Relaxed structures: Nb5Ru

Biaxial strain was applied to Nb5Ru in the (001) plane. Positive strain is tensile. The atoms and the rest of the lattice relaxed, so that the only stress is the imposed one.

Nb5Ru (P4/mmm), relaxed in PBEsol (VASP):
{"group": "P4/mmm", "cell": {"a": 3.214, "c": 9.707}, "sites": [["Nb", "1a", 0, 0, 0], ["Nb", "2g", 0, 0, 0.3399], ["Nb", "2h", 0.5, 0.5, 0.1693], ["Ru", "1d", 0.5, 0.5, 0.5]]}

Nb5Ru (P4/mmm), -2% biaxial strain in the (001) plane, relaxed in r2SCAN (VASP):
{"group": "P4/mmm", "cell": {"a": 3.174, "c": 9.998}, "sites": [["Nb", "1a", 0, 0, 0], ["Nb", "2g", 0, 0, 0.3404], ["Nb", "2h", 0.5, 0.5, 0.1692], ["Ru", "1d", 0.5, 0.5, 0.5]]}

Nb5Ru (P4/mmm), -2% biaxial strain in the (001) plane, relaxed in PBEsol (VASP):
{"group": "P4/mmm", "cell": {"a": 3.15, "c": 9.889}, "sites": [["Nb", "1a", 0, 0, 0], ["Nb", "2g", 0, 0, 0.3401], ["Nb", "2h", 0.5, 0.5, 0.1691], ["Ru", "1d", 0.5, 0.5, 0.5]]}

Nb5Ru (P4/mmm), -1% biaxial strain in the (001) plane, relaxed in r2SCAN (VASP):
{"group": "P4/mmm", "cell": {"a": 3.207, "c": 9.901}, "sites": [["Nb", "1a", 0, 0, 0], ["Nb", "2g", 0, 0, 0.3401], ["Nb", "2h", 0.5, 0.5, 0.1692], ["Ru", "1d", 0.5, 0.5, 0.5]]}

Nb5Ru (P4/mmm), -1% biaxial strain in the (001) plane, relaxed in PBEsol (VASP):
{"group": "P4/mmm", "cell": {"a": 3.182, "c": 9.794}, "sites": [["Nb", "1a", 0, 0, 0], ["Nb", "2g", 0, 0, 0.34], ["Nb", "2h", 0.5, 0.5, 0.1692], ["Ru", "1d", 0.5, 0.5, 0.5]]}

Nb5Ru (P4/mmm), +1% biaxial strain in the (001) plane, relaxed in r2SCAN (VASP):
{"group": "P4/mmm", "cell": {"a": 3.271, "c": 9.729}, "sites": [["Nb", "1a", 0, 0, 0], ["Nb", "2g", 0, 0, 0.3398], ["Nb", "2h", 0.5, 0.5, 0.1692], ["Ru", "1d", 0.5, 0.5, 0.5]]}

Nb5Ru (P4/mmm), +1% biaxial strain in the (001) plane, relaxed in PBEsol (VASP):
{"group": "P4/mmm", "cell": {"a": 3.246, "c": 9.625}, "sites": [["Nb", "1a", 0, 0, 0], ["Nb", "2g", 0, 0, 0.3398], ["Nb", "2h", 0.5, 0.5, 0.1692], ["Ru", "1d", 0.5, 0.5, 0.5]]}

Nb5Ru (P4/mmm), +2% biaxial strain in the (001) plane, relaxed in r2SCAN (VASP):
{"group": "P4/mmm", "cell": {"a": 3.304, "c": 9.648}, "sites": [["Nb", "1a", 0, 0, 0], ["Nb", "2g", 0, 0, 0.3397], ["Nb", "2h", 0.5, 0.5, 0.1691], ["Ru", "1d", 0.5, 0.5, 0.5]]}

Nb5Ru (P4/mmm), +2% biaxial strain in the (001) plane, relaxed in PBEsol (VASP):
{"group": "P4/mmm", "cell": {"a": 3.279, "c": 9.549}, "sites": [["Nb", "1a", 0, 0, 0], ["Nb", "2g", 0, 0, 0.3398], ["Nb", "2h", 0.5, 0.5, 0.1692], ["Ru", "1d", 0.5, 0.5, 0.5]]}

Nb5Ru (P4/mmm), +2% biaxial strain in the (001) plane, other dimensions held, relaxed in r2SCAN (VASP):
{"group": "P4/mmm", "cell": {"a": 3.304, "c": 9.813}, "sites": [["Nb", "1a", 0, 0, 0], ["Nb", "2g", 0, 0, 0.34], ["Nb", "2h", 0.5, 0.5, 0.1693], ["Ru", "1d", 0.5, 0.5, 0.5]]}

Nb5Ru (P4/mmm), +2% biaxial strain in the (001) plane, other dimensions held, relaxed in PBEsol (VASP):
{"group": "P4/mmm", "cell": {"a": 3.279, "c": 9.707}, "sites": [["Nb", "1a", 0, 0, 0], ["Nb", "2g", 0, 0, 0.34], ["Nb", "2h", 0.5, 0.5, 0.1693], ["Ru", "1d", 0.5, 0.5, 0.5]]}
